Relaxed structures: CdO

In CdO, one Cd atom in 16 was replaced by Mg or Al. All runs used one cell of 32 atoms, in which the atoms and the lattice relaxed.

Mg substituting for Cd in CdO (F-43m), 1 in 16, relaxed in PBEsol (GPAW):
{"group": "I-43m", "cell": {"a": 10.032}, "sites": [["Cd", "6b", 0, 0, 0.5], ["Cd", "24g", 0.0019, 0.247, 0.753], ["Mg", "2a", 0, 0, 0], ["O", "8c", 0.1145, 0.1145, 0.8855], ["O", "24g", 0.1247, 0.3737, 0.6263]]}

Al substituting for Cd in CdO (F-43m), 1 in 16, relaxed in PBEsol (GPAW):
{"group": "I-43m", "cell": {"a": 10.001}, "sites": [["Al", "2a", 0, 0, 0], ["Cd", "6b", 0, 0, 0.5], ["Cd", "24g", 0.0021, 0.2465, 0.7535], ["O", "8c", 0.1045, 0.1045, 0.8955], ["O", "24g", 0.1253, 0.373, 0.627]]}
